Computed properties of LiSbTe2 (Fd-3m)

This crystal was derived from LiSbSe2 (R-3m; itself made from MgS by substitution) by replacing Se by Te, then rearranging the Li and Sb atoms into a pattern of space group Fd-3m.

Structure relaxed by PBEsol in the program VASP. Also run on that structure: the hybrid PBE0@PBE (GPAW) and SCAN (VASP). Relaxed separately: the machine-learned potential PET-OMat-S.

Computing times, on virtual CPUs of a shared server
Method | k-points | One run
PBEsol (VASP) | 5×5×5 | not given
SCAN (VASP) | 5×5×5 | not given
PBE0@PBE (GPAW) | 3×3×3 | 2.6 min on 6 CPUs
PET-OMat-S | n/a | under 1 s on 1 CPU
One run is the wall time to compute the 16-atom cell from scratch, at fixed geometry with those k-points, plus any analysis of its bands, orbitals and charges, which differs between methods.

The PBE0@PBE k-mesh misses a band edge, which was reached by a step of 0.10 eV along the PBEsol bands. Spin-orbit coupling is left out of the properties listed below, though the crystal holds Te. In PBEsol, the conduction edge lies off the points of symmetry and was only roughly located, which at times puts the electron mass 10% or more off. In PBEsol, the valence edge lies off the points of symmetry and was only roughly located, which at times puts the hole mass 10% or more off.

Cubic, Fd-3m (No. 227, origin choice 1), with a = 12.051 Å
Li 16d (0.1250, 0.1250, 0.6250)
Sb 16c (0.1250, 0.1250, 0.1250)
Te 32e (0.1217, 0.1217, 0.3783)

Li has 6 Te at 2.97 Å; Sb has 6 Te at 3.05 Å.

At 0 K, PET-OMat-S finds no imaginary vibration at the zone centre.

Property | Method and value
Band gap (eV) | PBEsol gives 0.90, PBE0@PBE gives 1.86, SCAN gives 1.00
Formation energy (eV/atom) | PBEsol gives −0.446, PET-OMat-S gives −0.447
Volume per atom (Å³) | PBEsol gives 27.34, PET-OMat-S gives 28.80
Bulk modulus (GPa) | PET-OMat-S gives 33
Harmonic-mean electron mass (m_e) | PBEsol gives 0.199, SCAN gives 0.212
Harmonic-mean hole mass (m_e) | PBEsol gives 0.39, SCAN gives 0.41

In PBEsol the gap is indirect; the valence edge is mainly Te p; the conduction edge is mainly Sb p and Te s.

A sample of this composition has been made, with a cell that fits Fm-3m (Evain et al., 1992).